Li4CrMn3O8 (P-1)

The starting structure is Materials Project mp-1177394.

Method
VASP relaxed the atoms and the lattice in PBE+U, with PBE PAW potentials (Li_sv, O, Cr_pv, Mn_pv), a 520 eV cutoff, Gaussian smearing of 0.05 eV, U = 3.7 eV on Cr d, U = 3.9 eV on Mn d and 5×5×5 k-points along the computed cell's own vectors. r2SCAN was run once at that geometry, with no U, from the same starting spins. Its potential for Cr has the 3p shell in the core. The spins are collinear and spin–orbit coupling is left out, so no moment has an orbital part. An atom's moment is the part within a sphere round it, so the atoms' moments needn't add up to the cell's. In a test, such moments on V to Ni lay typically 0.2 to 0.4 μB from measured ordered moments. In a test, a search of spin orders like the one below ended with antiparallel spins for three in four known antiferromagnets, and with parallel ones for seven in eight ferromagnets.

Computing times, on virtual CPUs of a shared Intel Xeon server
Method | k-points | Work | Runs | Total CPU time
PBE+U (VASP) | 5×5×5 | 1 cell of 16 atoms, relaxed | 6 | 2.1 h
r2SCAN (VASP) | 5×5×5 | 1 cell of 16 atoms, fixed geometry | 1 | 57 min
A total includes any relaxation, mostly from another method's geometry, and further runs for band edges, spin states, other properties or references, whose cells and meshes can differ.

The PBE+U formation energy is against the pure elements, each relaxed by the same method but with no U on Cr or Mn. It includes the fitted corrections of Wang et al. (2021) that the Materials Project uses: −0.687 eV for each O, −1.999 eV for each Cr and −1.668 eV for each Mn. In a test on known compounds, such values lay typically 0.05 eV per atom from measured enthalpies, and over 0.18 in one case of ten. It doesn't show whether the crystal is stable against other compounds.

Structure
The crystal is triclinic, P-1 (No. 2), with a = 5.756 Å, b = 5.838 Å, c = 6.061 Å, α = 118.1°, β = 118.3°, γ = 90.5°. These and the sites are of the conventional cell, and the computed one has 16 atoms.

Element | Site | Position | Spin moment in PBE+U (μB) | Spin moment in r2SCAN (μB)
Li | 1d | 1/2, 0, 0 | 0.00 | 0.00
Li | 1h | 1/2, 1/2, 1/2 | 0.00 | 0.00
Li | 1a | 0, 0, 0 | 0.00 | 0.00
Li | 1g | 0, 1/2, 1/2 | 0.00 | 0.00
O | 2i | 0.2445, 0.2194, 0.4882 | 0.05 | 0.06
O | 2i | 0.7454, 0.2692, 0.0079 | 0.04 | 0.06
O | 2i | 0.2309, 0.7481, 0.4607 | 0.01 | 0.00
O | 2i | 0.2588, 0.2688, 0.0055 | −0.05 | −0.06
Cr | 1c | 0, 1/2, 0 | −2.90 | −2.81
Mn | 1b | 0, 0, 1/2 | −3.84 | −3.70
Mn | 1e | 1/2, 1/2, 0 | 3.82 | 3.68
Mn | 1f | 1/2, 0, 1/2 | 3.81 | 3.67

Results
Property | Method and value
Net spin moment of the 16-atom cell | PBE+U gives 1.00 μB, r2SCAN gives 1.00 μB
Formation energy | PBE+U gives −2.219 eV/atom
Volume | PBE+U gives 9.44 Å³ per atom

In PBE+U the state given has antiparallel spins that don't cancel, and a gap at the computed k-points. Its spins started with sizes of 4 μB on Cr and 5 μB on Mn. The crystal was first relaxed from a start with parallel spins, and two other patterns of signs were then tried at that geometry. The lower lay 32 meV per atom of Cr or Mn below the first state, so it was relaxed in its turn and is the one given. The first had parallel spins, with a net moment of 15.00 μB for this cell. An order that wasn't tried may lie lower. The relaxation kept the symmetry of the atoms and their starting spins. Any distortions of under 0.02 Å were then averaged out. The crystal started in the space group C2/m and ended in P-1. That change may belong to this one state at 0 K, and need not be seen in a sample.